Relaxed structures: Y3Ir2Ga9

In Y3Ir2Ga9, one Ga atom in 18 (8-fold site) was replaced by Si or In. All runs used one cell of 28 atoms, in which the atoms and the lattice relaxed.

Y3Ir2Ga9 (C2/m), relaxed in r2SCAN:
{"group": "C2/m", "cell": {"a": 13.057, "b": 9.432, "c": 4.233, "beta": 108.9}, "sites": [["Ga", "2b", 0, 0.5, 0], ["Ga", "8j", 0.1339, 0.2822, 0.134], ["Ga", "8j", 0.1541, 0.1361, 0.6542], ["Ir", "4h", 0, 0.3228, 0.5], ["Y", "2a", 0, 0, 0], ["Y", "4i", 0.2026, 0.5, 0.7026]]}

Y3Ir2Ga9 (C2/m), relaxed in PBEsol:
{"group": "C2/m", "cell": {"a": 12.971, "b": 9.351, "c": 4.218, "beta": 108.96}, "sites": [["Ga", "2b", 0, 0.5, 0], ["Ga", "8j", 0.1347, 0.2824, 0.1348], ["Ga", "8j", 0.1539, 0.1361, 0.654], ["Ir", "4h", 0, 0.3248, 0.5], ["Y", "2a", 0, 0, 0], ["Y", "4i", 0.2034, 0.5, 0.7033]]}

Y3Ir2Ga9 (C2/m), relaxed in HSE06:
{"group": "C2/m", "cell": {"a": 13.035, "b": 9.453, "c": 4.248, "beta": 109.01}, "sites": [["Ga", "2b", 0, 0.5, 0], ["Ga", "8j", 0.1337, 0.2824, 0.1337], ["Ga", "8j", 0.1532, 0.1368, 0.6533], ["Ir", "4h", 0, 0.326, 0.5], ["Y", "2a", 0, 0, 0], ["Y", "4i", 0.2034, 0.5, 0.7033]]}

Si substituting for Ga (8-fold site) in Y3Ir2Ga9 (C2/m), 1 in 18, relaxed in r2SCAN:
{"group": "C2/m", "cell": {"a": 13.105, "b": 9.322, "c": 8.477, "beta": 108.87}, "sites": [["Ga", "2b", 0, 0.5, 0], ["Ga", "8j", 0.1343, 0.2838, 0.0671], ["Ga", "8j", 0.1365, 0.286, 0.5685], ["Ga", "8j", 0.1508, 0.138, 0.8255], ["Ga", "8j", 0.1517, 0.1375, 0.3259], ["Ir", "8j", 0.0003, 0.3318, 0.2607], ["Si", "2d", 0, 0.5, 0.5], ["Y", "2a", 0, 0, 0], ["Y", "2c", 0, 0, 0.5], ["Y", "4i", 0.2055, 0.5, 0.3514], ["Y", "4i", 0.2059, 0.5, 0.8543]]}

Si substituting for Ga (8-fold site) in Y3Ir2Ga9 (C2/m), 1 in 18, relaxed in PBEsol:
{"group": "C2/m", "cell": {"a": 13.026, "b": 9.238, "c": 8.449, "beta": 108.92}, "sites": [["Ga", "2b", 0, 0.5, 0], ["Ga", "8j", 0.135, 0.2842, 0.0675], ["Ga", "8j", 0.1375, 0.2862, 0.5689], ["Ga", "8j", 0.1507, 0.1379, 0.8254], ["Ga", "8j", 0.1512, 0.1374, 0.3257], ["Ir", "8j", 0.0002, 0.3337, 0.2607], ["Si", "2d", 0, 0.5, 0.5], ["Y", "2a", 0, 0, 0], ["Y", "2c", 0, 0, 0.5], ["Y", "4i", 0.2063, 0.5, 0.3518], ["Y", "4i", 0.2068, 0.5, 0.8547]]}

Si substituting for Ga (8-fold site) in Y3Ir2Ga9 (C2/m), 1 in 18, relaxed in HSE06:
{"group": "C2/m", "cell": {"a": 13.085, "b": 9.348, "c": 8.495, "beta": 108.94}, "sites": [["Ga", "2b", 0, 0.5, 0], ["Ga", "8j", 0.1343, 0.2843, 0.0671], ["Ga", "8j", 0.1363, 0.2866, 0.5684], ["Ga", "8j", 0.1501, 0.1383, 0.825], ["Ga", "8j", 0.1509, 0.1378, 0.3257], ["Ir", "8j", 0.0002, 0.3339, 0.2613], ["Si", "2d", 0, 0.5, 0.5], ["Y", "2a", 0, 0, 0], ["Y", "2c", 0, 0, 0.5], ["Y", "4i", 0.2056, 0.5, 0.3516], ["Y", "4i", 0.2061, 0.5, 0.8542]]}

In substituting for Ga (8-fold site) in Y3Ir2Ga9 (C2/m), 1 in 18, relaxed in r2SCAN:
{"group": "C2/m", "cell": {"a": 13.099, "b": 9.579, "c": 8.447, "beta": 108.78}, "sites": [["Ga", "2b", 0, 0.5, 0], ["Ga", "8j", 0.1323, 0.2818, 0.0662], ["Ga", "8j", 0.1359, 0.2746, 0.5679], ["Ga", "8j", 0.1575, 0.1327, 0.3272], ["Ga", "8j", 0.1576, 0.1331, 0.8305], ["In", "2d", 0, 0.5, 0.5], ["Ir", "8j", 0, 0.307, 0.2455], ["Y", "2a", 0, 0, 0], ["Y", "2c", 0, 0, 0.5], ["Y", "4i", 0.1978, 0.5, 0.851], ["Y", "4i", 0.1986, 0.5, 0.3471]]}

In substituting for Ga (8-fold site) in Y3Ir2Ga9 (C2/m), 1 in 18, relaxed in PBEsol:
{"group": "C2/m", "cell": {"a": 13.002, "b": 9.499, "c": 8.417, "beta": 108.85}, "sites": [["Ga", "2b", 0, 0.5, 0], ["Ga", "8j", 0.1335, 0.2819, 0.0668], ["Ga", "8j", 0.1364, 0.2746, 0.5682], ["Ga", "8j", 0.1571, 0.1329, 0.3269], ["Ga", "8j", 0.1572, 0.1331, 0.8303], ["In", "2d", 0, 0.5, 0.5], ["Ir", "8j", 0, 0.31, 0.7553], ["Y", "2a", 0, 0, 0], ["Y", "2c", 0, 0, 0.5], ["Y", "4i", 0.1987, 0.5, 0.8509], ["Y", "4i", 0.1996, 0.5, 0.3482]]}

In substituting for Ga (8-fold site) in Y3Ir2Ga9 (C2/m), 1 in 18, relaxed in HSE06:
{"group": "C2/m", "cell": {"a": 13.074, "b": 9.569, "c": 8.502, "beta": 108.94}, "sites": [["Ga", "2b", 0, 0.5, 0], ["Ga", "8j", 0.1329, 0.2821, 0.0665], ["Ga", "8j", 0.1359, 0.2752, 0.5679], ["Ga", "8j", 0.1553, 0.1343, 0.3261], ["Ga", "8j", 0.1557, 0.1345, 0.8295], ["In", "2d", 0, 0.5, 0.5], ["Ir", "8j", 0, 0.3142, 0.7558], ["Y", "2a", 0, 0, 0], ["Y", "2c", 0, 0, 0.5], ["Y", "4i", 0.2002, 0.5, 0.8516], ["Y", "4i", 0.201, 0.5, 0.349]]}
